Relaxed structures: AlN

Biaxial strain was applied to AlN in the (0001) plane. Positive strain is tensile. The atoms and the rest of the lattice relaxed, so that the only stress is the imposed one.

AlN (P63mc), +1% biaxial strain in the (0001) plane, relaxed in r2SCAN:
{"group": "P6_3mc", "cell": {"a": 3.138, "c": 4.951}, "sites": [["Al", "2b", "1/3", "2/3", 0.9978], ["N", "2b", "1/3", "2/3", 0.3822]]}

AlN (P63mc), +2% biaxial strain in the (0001) plane, relaxed in r2SCAN:
{"group": "P6_3mc", "cell": {"a": 3.169, "c": 4.921}, "sites": [["Al", "2b", "1/3", "2/3", 0.9965], ["N", "2b", "1/3", "2/3", 0.3835]]}

AlN (P63mc), +3% biaxial strain in the (0001) plane, relaxed in r2SCAN:
{"group": "P6_3mc", "cell": {"a": 3.2, "c": 4.889}, "sites": [["Al", "2b", "1/3", "2/3", 0.995], ["N", "2b", "1/3", "2/3", 0.385]]}

AlN (P63mc), +3% biaxial strain in the (0001) plane, other dimensions held, relaxed in r2SCAN:
{"group": "P6_3mc", "cell": {"a": 3.2, "c": 4.979}, "sites": [["Al", "2b", "1/3", "2/3", 0.997], ["N", "2b", "1/3", "2/3", 0.383]]}
